Relaxed structures: WAl4

In WAl4, one Al atom in 24 (site 2 of 7) was replaced by Ge, In or Sn. All runs used one cell of 30 atoms, in which the atoms and the lattice relaxed.

Ge substituting for Al (site 2 of 7) in WAl4 (Cm), 1 in 24, relaxed in r2SCAN:
30
Lattice="4.369 -0.0002 5.1033 -6.1401 0.0002 5.1171 2.6276 -8.8402 -0.0033" pbc="T T T"
Al 1.491 -6.644 0.949
Al 1.475 -1.367 1.537
Al 1.206 -4.14 2.108
Al -1.242 0 2.468
W 0.253 -6.421 3.394
W -2.376 -2.416 3.399
W 2.878 -2.403 3.378
Al 2.85 -6.758 3.959
Al -2.381 -6.727 3.972
Al 0.223 -2.08 3.961
Al -3.445 0 4.265
Al 1.784 0 4.322
Al -3.619 -4.419 4.721
Al -0.986 -4.421 4.716
Al 1.638 -4.406 4.712
Al 4.26 -4.436 4.71
W -0.893 0.001 5.156
Al 0.617 -6.616 6.074
Al -2.012 -2.224 6.078
Al 3.233 -2.196 6.055
Al -2.036 -7.477 6.649
Al 3.264 -7.46 6.64
Al 0.637 -1.375 6.645
Al -2.307 -4.705 7.225
Al 2.945 -4.693 7.214
Al 0.316 -4.142 7.221
Ge -2.151 0 7.571
W -0.636 -6.44 8.492
Al -0.641 -2.117 9.082
W -1.768 -0.001 10.186

Ge substituting for Al (site 2 of 7) in WAl4 (Cm), 1 in 24, relaxed in PBEsol:
30
Lattice="4.3617 0 5.098 -6.1427 -0.0006 5.1229 2.6256 -8.8397 -0.0058" pbc="T T T"
Al 1.461 -6.659 0.94
Al 1.461 -1.368 1.54
Al 1.23 -4.151 2.102
Al -1.237 0 2.474
W 0.254 -6.419 3.391
W -2.373 -2.418 3.398
W 2.877 -2.405 3.372
Al 2.848 -6.755 3.96
Al -2.383 -6.726 3.975
Al 0.223 -2.082 3.964
Al -3.446 -0.001 4.276
Al 1.782 0 4.322
Al -3.62 -4.421 4.726
Al -0.988 -4.418 4.717
Al 1.637 -4.408 4.709
Al 4.257 -4.432 4.704
W -0.902 0.001 5.152
Al 3.198 -2.182 6.044
Al 0.58 -6.629 6.064
Al -2.046 -2.211 6.071
Al -2.055 -7.479 6.658
Al 3.231 -7.46 6.651
Al 0.607 -1.374 6.657
Al -2.286 -4.695 7.221
Al 2.966 -4.681 7.204
Al 0.34 -4.153 7.215
Ge -2.145 0 7.579
W -0.641 -6.439 8.49
Al -0.648 -2.118 9.08
W -1.781 -0.002 10.184

Ge substituting for Al (site 2 of 7) in WAl4 (Cm), 1 in 24, relaxed in HSE06:
30
Lattice="4.3611 -0.0002 5.1061 -6.1494 0.0001 5.1374 2.628 -8.8646 -0.0077" pbc="T T T"
Al 1.443 -6.702 0.926
Al 1.45 -1.371 1.558
Al 1.252 -4.184 2.101
Al -1.24 0.001 2.496
W 0.246 -6.429 3.386
W -2.384 -2.433 3.395
W 2.872 -2.42 3.365
Al -2.385 -6.756 3.991
Al 2.848 -6.787 3.973
Al 0.222 -2.075 3.98
Al -3.439 0 4.298
Al 1.791 0.001 4.337
Al -3.623 -4.441 4.723
Al -0.989 -4.422 4.714
Al 1.637 -4.429 4.705
Al 4.258 -4.437 4.698
W 1.74 -8.864 5.169
Al 3.176 -2.162 6.039
Al 0.558 -6.671 6.062
Al -2.07 -2.194 6.071
Al -2.071 -7.499 6.688
Al 3.219 -7.481 6.678
Al 0.591 -1.378 6.687
Al -2.272 -4.686 7.234
Al 2.983 -4.673 7.215
Al 0.353 -4.186 7.226
Ge -2.142 0 7.614
W -0.651 -6.447 8.496
Al -0.654 -2.113 9.108
W -1.773 -0.001 10.222

In substituting for Al (site 2 of 7) in WAl4 (Cm), 1 in 24, relaxed in r2SCAN:
30
Lattice="4.3535 0.0004 5.1527 -6.1504 0 5.1941 2.6256 -8.8878 -0.0108" pbc="T T T"
W 0.006 0.001 0.05
Al 1.483 -6.671 0.963
Al 1.464 -1.385 1.592
Al 1.194 -4.171 2.127
Al -1.26 -0.002 2.476
W 0.242 -6.461 3.417
W 2.865 -2.463 3.431
W -2.383 -2.431 3.426
Al 2.851 -6.784 3.997
Al 0.225 -2.103 4.004
Al -2.391 -6.772 4.077
Al -3.447 -0.001 4.351
Al 1.785 0 4.385
Al -1 -4.448 4.744
Al 1.621 -4.439 4.743
Al 4.246 -4.445 4.749
Al -3.627 -4.442 4.772
W -0.871 0.001 5.127
Al 0.594 -6.624 6.089
Al -2.032 -2.259 6.097
Al 3.211 -2.22 6.128
Al 3.216 -7.51 6.711
Al 0.591 -1.38 6.721
Al -2.06 -7.501 6.776
Al -2.33 -4.72 7.32
Al 2.912 -4.734 7.287
Al 0.287 -4.15 7.307
In -2.115 0.001 7.646
W -0.658 -6.422 8.613
Al -0.664 -2.116 9.243

In substituting for Al (site 2 of 7) in WAl4 (Cm), 1 in 24, relaxed in PBEsol:
30
Lattice="4.3481 0.0003 5.1444 -6.1536 -0.0002 5.1948 2.625 -8.8838 -0.0128" pbc="T T T"
W 0.002 0 0.047
Al 1.457 -6.683 0.955
Al 1.456 -1.385 1.591
Al 1.219 -4.182 2.123
Al -1.251 -0.002 2.482
W 0.242 -6.455 3.414
W 2.865 -2.464 3.424
W -2.382 -2.432 3.425
Al 2.849 -6.78 3.99
Al 0.223 -2.103 3.999
Al -2.393 -6.77 4.069
Al -3.447 -0.001 4.355
Al 1.783 0 4.38
Al -1.003 -4.445 4.745
Al 1.618 -4.439 4.742
Al 4.243 -4.442 4.744
Al -3.629 -4.441 4.773
W -0.879 0 5.123
Al 0.562 -6.636 6.08
Al -2.062 -2.243 6.09
Al 3.18 -2.205 6.114
Al 3.194 -7.504 6.71
Al 0.57 -1.381 6.722
Al -2.073 -7.498 6.773
Al -2.308 -4.706 7.312
Al 2.933 -4.718 7.276
Al 0.309 -4.161 7.297
In -2.118 0.001 7.647
W -0.662 -6.417 8.604
Al -0.671 -2.114 9.228

In substituting for Al (site 2 of 7) in WAl4 (Cm), 1 in 24, relaxed in HSE06:
30
Lattice="4.3491 0.0008 5.1565 -6.1609 -0.0003 5.212 2.6266 -8.9113 -0.0144" pbc="T T T"
W 0.016 0 0.063
Al 1.436 -6.73 0.945
Al 1.444 -1.389 1.61
Al 1.245 -4.217 2.123
Al -1.247 -0.002 2.505
W 0.233 -6.467 3.413
W 2.858 -2.478 3.422
W -2.393 -2.447 3.424
Al 2.848 -6.814 4.008
Al 0.22 -2.095 4.019
Al -2.397 -6.804 4.091
Al -3.44 -0.001 4.38
Al 1.788 0 4.403
Al 1.616 -4.46 4.738
Al -1.009 -4.45 4.742
Al 4.245 -4.446 4.739
Al -3.636 -4.465 4.773
W 1.762 -8.91 5.141
Al 0.541 -6.68 6.076
Al -2.086 -2.225 6.087
Al 3.16 -2.185 6.116
Al 3.18 -7.528 6.744
Al -2.09 -7.521 6.809
Al 0.555 -1.384 6.757
Al -2.286 -4.697 7.33
Al 2.959 -4.708 7.29
Al 0.334 -4.199 7.314
In -2.129 0.001 7.68
W -0.675 -6.432 8.619
Al -0.675 -2.107 9.262

Sn substituting for Al (site 2 of 7) in WAl4 (Cm), 1 in 24, relaxed in r2SCAN:
30
Lattice="4.3585 0.0002 5.1408 -6.1571 -0.0001 5.1818 2.6287 -8.8926 -0.0103" pbc="T T T"
W 0.015 -0.001 0.031
Al 1.472 -6.686 0.95
Al 1.451 -1.393 1.586
Al 1.201 -4.178 2.115
Al -1.257 -0.001 2.489
W 0.242 -6.454 3.408
W 2.87 -2.456 3.408
W -2.387 -2.438 3.419
Al 2.851 -6.793 3.992
Al 0.223 -2.096 3.998
Al -2.381 -6.765 4.069
Al -3.443 -0.001 4.333
Al 1.781 0.001 4.414
Al 4.252 -4.453 4.735
Al -0.994 -4.447 4.729
Al 1.629 -4.433 4.729
Al -3.629 -4.452 4.758
W 1.752 -8.891 5.149
Al 0.597 -6.602 6.07
Al -2.033 -2.285 6.078
Al 3.203 -2.211 6.103
Al 3.229 -7.501 6.702
Al 0.602 -1.387 6.712
Al -2.078 -7.504 6.758
Al -2.327 -4.728 7.296
Al 2.92 -4.726 7.264
Al 0.291 -4.153 7.285
Sn -2.144 0.001 7.634
W -0.66 -6.437 8.579
Al -0.652 -2.132 9.225

Sn substituting for Al (site 2 of 7) in WAl4 (Cm), 1 in 24, relaxed in PBEsol:
30
Lattice="4.3537 0.0001 5.1354 -6.1571 -0.0002 5.182 2.6275 -8.8898 -0.0116" pbc="T T T"
W 0.011 -0.001 0.03
Al 1.45 -6.696 0.944
Al 1.443 -1.393 1.586
Al 1.222 -4.185 2.111
Al -1.248 -0.001 2.494
W 0.244 -6.451 3.405
W 2.87 -2.457 3.403
W -2.384 -2.439 3.417
Al 2.849 -6.789 3.989
Al 0.223 -2.097 3.997
Al -2.381 -6.762 4.064
Al -3.443 -0.001 4.338
Al 1.779 0.001 4.408
Al 4.25 -4.451 4.732
Al -0.995 -4.444 4.729
Al 1.628 -4.433 4.727
Al -3.628 -4.452 4.759
W 1.745 -8.889 5.143
Al 0.569 -6.612 6.062
Al -2.059 -2.273 6.072
Al 3.177 -2.198 6.093
Al 3.208 -7.496 6.704
Al 0.583 -1.387 6.716
Al -2.086 -7.502 6.757
Al -2.308 -4.719 7.291
Al 2.939 -4.714 7.255
Al 0.312 -4.162 7.277
Sn -2.142 0.001 7.636
W -0.661 -6.434 8.574
Al -0.656 -2.132 9.214

Sn substituting for Al (site 2 of 7) in WAl4 (Cm), 1 in 24, relaxed in HSE06:
30
Lattice="4.3553 -0.0002 5.1427 -6.1643 0.0002 5.1935 2.6302 -8.9162 -0.0127" pbc="T T T"
W 0.025 -0.001 0.042
Al 1.434 -6.741 0.933
Al 1.436 -1.398 1.599
Al 1.245 -4.22 2.111
Al -1.246 -0.001 2.516
W 0.235 -6.46 3.402
W -2.396 -2.455 3.415
W 2.864 -2.471 3.398
Al 2.848 -6.822 3.999
Al 0.219 -2.091 4.009
Al -2.385 -6.794 4.076
Al 4.415 -8.915 4.41
Al -3.436 -0.001 4.357
Al 1.628 -4.452 4.725
Al 4.254 -4.458 4.726
Al -0.998 -4.45 4.728
Al -3.633 -4.473 4.756
W -0.87 0.001 5.181
Al 0.551 -6.653 6.057
Al -2.08 -2.258 6.069
Al 3.16 -2.18 6.09
Al 3.2 -7.518 6.728
Al 0.571 -1.394 6.741
Al -2.098 -7.523 6.78
Al -2.29 -4.709 7.302
Al 2.961 -4.704 7.265
Al 0.331 -4.199 7.289
Sn -2.148 0.001 7.663
W -0.672 -6.447 8.579
Al -0.661 -2.126 9.234
